Monoclinic Ti8Si5Ge3 from first principles

The starting structure is that of TiSi (Pmm2), with 3/8 of the Si replaced by Ge in one ordered arrangement.

Structure relaxed by PBEsol in a DFT program. Also run on that structure: r2SCAN. Relaxed separately: the machine-learned potential PET-MAD-S 1.6.

Computing times, on virtual CPUs of a shared Intel Xeon (Granite Rapids) server
Method | k-points | One run
PBEsol | 8×10×2 | 3.2 min on 1 CPU
r2SCAN | 8×10×2 | 4.5 min on 1 CPU
PET-MAD-S 1.6 | n/a | under 1 s on 1 CPU
One run is the wall time to compute the 16-atom cell from scratch, at fixed geometry with those k-points, plus any analysis of its bands, orbitals and charges, which differs between methods.

The density of states is a broadened average over interpolated bands, and can be 20% or more from the value at the Fermi level itself.

Formation energy (eV/atom): PBEsol gives −0.584, PET-MAD-S 1.6 gives −0.514
Volume per atom (Å³): PBEsol gives 14.72, PET-MAD-S 1.6 gives 15.02
Bulk modulus (GPa): PBEsol gives 136, PET-MAD-S 1.6 gives 124
Density of states within 0.4 eV of E_F (states/eV per atom): PBEsol gives 0.58, r2SCAN gives 0.51
Shear modulus (GPa): PBEsol gives 60, PET-MAD-S 1.6 gives 36
Highest phonon at Γ (cm⁻¹): PBEsol gives 386, PET-MAD-S 1.6 gives 393

It has no band gap in PBEsol, and the states at the Fermi level are mainly Ti d.

At 0 K, PBEsol finds no imaginary vibration at the zone centre, though PET-MAD-S 1.6 finds a vibration that is very soft or unstable.

data_Ti8Si5Ge3
_symmetry_space_group_name_H-M 'P2/m'
_symmetry_Int_Tables_number 10
_cell_length_a 4.326
_cell_length_b 3.616
_cell_length_c 15.1
_cell_angle_alpha 90
_cell_angle_beta 94.35
_cell_angle_gamma 90
loop_
_atom_site_label
_atom_site_fract_x
_atom_site_fract_y
_atom_site_fract_z
Si1 0.0013 0 0.7487
Si2 0.5 0.5 0
Si3 0 0 0.5
Si4 0.5 0.5 0.5
Ti1 0.5011 0 0.1236
Ti2 0.0006 0.5 0.8729
Ti3 0.4969 0 0.3788
Ti4 0.0019 0.5 0.6235
Ge1 0 0 0
Ge2 0.5002 0.5 0.251